Relaxed structures: Ti5Mo3N4

One point defect at a time was put into Ti5Mo3N4: N vacancy (next to 5 Mo and 1 Ti); Ti vacancy (site 2 of 5); Ti interstitial. The perfect cell has 24 atoms. Its lattice was held, and the atoms relaxed.

A neutral N vacancy (next to 5 Mo and 1 Ti) in Ti5Mo3N4 (Pmm2), 24-atom cell, relaxed in r2SCAN:
23
Lattice="4.2715 -4.1496 0 -4.2715 -4.1496 0 0 4.1496 -8.2885" pbc="T T T"
N 0.053 0 -8.262
N 4.218 0 -8.262
Ti 0 -2.075 -8.229
Ti 0 2.075 -8.229
Mo 2.136 0 -7.969
Mo -2.136 -2.094 -6.26
Mo 2.136 -2.056 -6.26
N -2.136 0 -6.286
Mo 0.018 -4.15 -6.168
Mo -0.018 0 -6.168
Ti 2.136 0 -4.388
Ti -2.136 0 -4.297
Ti 0 -2.075 -4.2
Ti 0 2.075 -4.2
N -2.136 -2.082 -4.145
N 2.136 -2.067 -4.145
N 0 -6.224 -2.08
Ti -2.136 -2.131 -2.143
N 0 -2.075 -2.08
Ti 2.136 -2.018 -2.143
Ti 0.005 -4.15 -1.935
Ti -0.005 0 -1.935
Mo -2.136 -4.15 -0.051

A neutral N vacancy (next to 5 Mo and 1 Ti) in Ti5Mo3N4 (Pmm2), 24-atom cell, relaxed in PBEsol:
23
Lattice="4.2037 -4.1199 0 -4.2037 -4.1199 0 0 4.1199 -8.3681" pbc="T T T"
Mo -2.102 0 -8.322
N 0.03 0 -8.35
N 4.174 0 -8.35
Mo 2.102 0 -8.157
Mo -0.021 -4.12 -6.303
Mo -2.102 -2.112 -6.26
Mo 2.102 -2.008 -6.26
N -2.102 0 -6.296
Mo 0.021 0 -6.303
Ti 2.102 0 -4.376
Ti -2.102 0 -4.335
N -2.102 -2.067 -4.186
Ti 0 -2.06 -4.186
N 2.102 -2.053 -4.186
Ti 0 2.06 -4.186
Ti -2.102 -2.075 -2.181
Ti 2.102 -2.045 -2.181
N 0 -6.18 -2.093
N 0 -2.06 -2.093
Ti 0.005 -4.12 -1.956
Ti -0.005 0 -1.956
Ti 0 -6.18 -0.002
Ti 0 -2.06 -0.002

A neutral Ti vacancy (site 2 of 5) in Ti5Mo3N4 (Pmm2), 24-atom cell, relaxed in r2SCAN:
23
Lattice="4.2715 -4.1496 0 -4.2715 -4.1496 0 0 4.1496 -8.2885" pbc="T T T"
Mo -2.243 0 -8.252
N 0 0 -8.27
Mo 2.243 0 -8.252
Mo 0 -4.15 -6.258
Mo -2.136 -2.075 -6.21
Mo 2.136 -2.075 -6.21
N -2.139 0 -6.227
Mo 0 0 -6.218
N 2.139 0 -6.227
Ti -2.061 -4.15 -4.288
Ti 2.061 -4.15 -4.288
N -2.136 -2.075 -4.103
N 2.136 -2.075 -4.103
Ti 0 -2.021 -4.09
Ti 0 2.021 -4.09
N 0 -6.177 -2.086
Ti -2.136 -2.075 -2.08
N 0 -2.122 -2.086
Ti 2.136 -2.075 -2.08
Ti 0 -4.15 -1.926
N 0 0 -0.12
Ti 0 -6.241 -0.022
Ti 0 -2.059 -0.022

A neutral Ti vacancy (site 2 of 5) in Ti5Mo3N4 (Pmm2), 24-atom cell, relaxed in PBEsol:
23
Lattice="4.2037 -4.1199 0 -4.2037 -4.1199 0 0 4.1199 -8.3681" pbc="T T T"
N 0 0 -8.364
Mo -2.183 0 -8.306
Mo 2.183 0 -8.306
Mo 0 -4.12 -6.381
N -2.105 0 -6.286
Mo 0 0 -6.331
N 2.105 0 -6.286
Mo -2.102 -2.06 -6.205
Mo 2.102 -2.06 -6.205
Ti -1.968 -4.12 -4.329
Ti 1.968 -4.12 -4.329
N -2.102 -2.06 -4.139
N 2.102 -2.06 -4.139
Ti 0 -1.951 -4.092
Ti 0 1.951 -4.092
N 0 -6.158 -2.101
Ti -2.102 -2.06 -2.13
N 0 -2.082 -2.101
Ti 2.102 -2.06 -2.13
Ti 0 -4.12 -1.947
Ti 0 -6.197 -0.063
Ti 0 -2.043 -0.063
N 0 0 -0.123

A neutral Ti interstitial in Ti5Mo3N4 (Pmm2), 24-atom cell, relaxed in r2SCAN:
25
Lattice="4.2715 -4.1496 0 -4.2715 -4.1496 0 0 4.1496 -8.2885" pbc="T T T"
Mo -2.203 0.013 -8.24
Mo 2.068 0.013 -8.24
Mo -0.067 -4.217 -6.289
Mo -0.067 0.094 -6.289
N -2.203 0.013 -6.191
N 2.068 0.013 -6.191
Mo -1.872 -2.061 -6.115
Mo 1.737 -2.061 -6.115
Ti 2.068 -4.136 -4.259
Ti 2.068 0.013 -4.259
Ti 4.204 -2.061 -4.212
N -2.221 -2.061 -4.146
Ti -0.067 -2.061 -4.098
N 2.086 -2.061 -4.146
Ti -2.288 -2.061 -2.231
Ti 2.153 -2.061 -2.231
N -0.067 -6.211 -2.115
Ti -0.067 -4.098 -1.994
N -0.067 -2.061 -2.023
Ti -0.067 -0.025 -1.994
Ti -1.136 -2.061 -0.064
Ti 1.001 -2.061 -0.064
Ti -0.067 -6.211 -0.04
N -0.067 -4.008 -0.033
N -0.067 -0.115 -0.033

A neutral Ti interstitial in Ti5Mo3N4 (Pmm2), 24-atom cell, relaxed in PBEsol:
25
Lattice="4.2037 -4.1199 0 -4.2037 -4.1199 0 0 4.1199 -8.3681" pbc="T T T"
Mo -2.168 0.013 -8.289
Mo 2.035 0.013 -8.289
Mo -0.066 -4.203 -6.385
Mo -0.066 0.109 -6.385
N -2.168 0.013 -6.241
N 2.035 0.013 -6.241
Mo -1.861 -2.047 -6.149
Mo 1.728 -2.047 -6.149
Ti 2.035 -4.107 -4.302
Ti 2.035 0.013 -4.302
N -2.181 -2.047 -4.186
N 2.048 -2.047 -4.186
Ti 4.137 -2.047 -4.226
Ti -0.066 -2.047 -4.109
Ti -2.242 -2.047 -2.269
Ti 2.109 -2.047 -2.269
N -0.066 -6.167 -2.13
Ti -0.066 -4.07 -2.01
N -0.066 -2.047 -2.03
Ti -0.066 -0.023 -2.01
Ti -0.066 -6.167 -0.066
Ti -1.123 -2.047 -0.088
Ti 0.99 -2.047 -0.088
N -0.066 -3.989 -0.044
N -0.066 -0.104 -0.044
